Crystal record: SrCa5S2Se4 (C2/m)

This crystal was built from Sr3SSe2 (Immm) by replacing 83.3% of the Sr by Ca in an ordered pattern.

Method
We optimised the atoms and lattice with plane-wave r2SCAN in our DFT code, keeping the symmetry. We then ran the hybrid HSE06 (our DFT code) on the result. For comparison we relaxed it with PBEsol (our DFT code).

Computing times, on virtual CPUs of a shared AMD EPYC server
Method | k-points | One run
r2SCAN (our DFT code) | 4×4×4 | 83 s on 1 CPU
PBEsol (our DFT code) | 4×4×4 | 46 s on 1 CPU
revTPSS (VASP) | 4×4×4 | not given
DD-RSH-CAM (VASP) | 3×3×2 | not given
HSE06 (our DFT code) | 3×3×2 | 47 s on 2 CPUs
One run is the wall time to compute the 12-atom cell from scratch, at fixed geometry with those k-points, plus any analysis of its bands, orbitals and charges, which differs between methods. One run of DD-RSH-CAM (VASP) leaves out the run for its permittivity.

The formation energy's elemental references include the S8 molecule.

Structure
data_SrCa5S2Se4
_symmetry_space_group_name_H-M 'C2/m'
_symmetry_Int_Tables_number 12
_cell_length_a 7.241
_cell_length_b 12.554
_cell_length_c 7.24
_cell_angle_alpha 90
_cell_angle_beta 109.44
_cell_angle_gamma 90
loop_
_atom_site_label
_atom_site_fract_x
_atom_site_fract_y
_atom_site_fract_z
S1 0.2443 0 0.7548
Se1 0.2443 0.1714 0.2455
Ca1 0 0 0
Sr1 0 0.5 0.5
Ca2 0 0.1611 0.5
Ca3 0 0.34 0

Properties
Property | Method and value
Band gap (eV) | r2SCAN gives 2.54, HSE06 gives 3.04, PBEsol gives 1.90
Formation energy (eV/atom) | r2SCAN gives −2.367, PBEsol gives −2.096
Volume per atom (Å³) | r2SCAN gives 25.86, PBEsol gives 24.99
Mean static permittivity | r2SCAN gives 11.2, PBEsol gives 12.1
Bulk modulus (GPa) | PBEsol gives 54
Harmonic-mean hole mass (m_e) | r2SCAN gives 0.49, PBEsol gives 0.44

In r2SCAN the gap is indirect; the valence edge is mainly Se p; the conduction edge is mainly Ca d and Sr d.

Stability
At 0 K, r2SCAN finds no imaginary vibration at the zone centre. Its r2SCAN energy of mixing from Sr3SSe2 and Ca3SSe2 in the Immm structure is +9 meV/atom.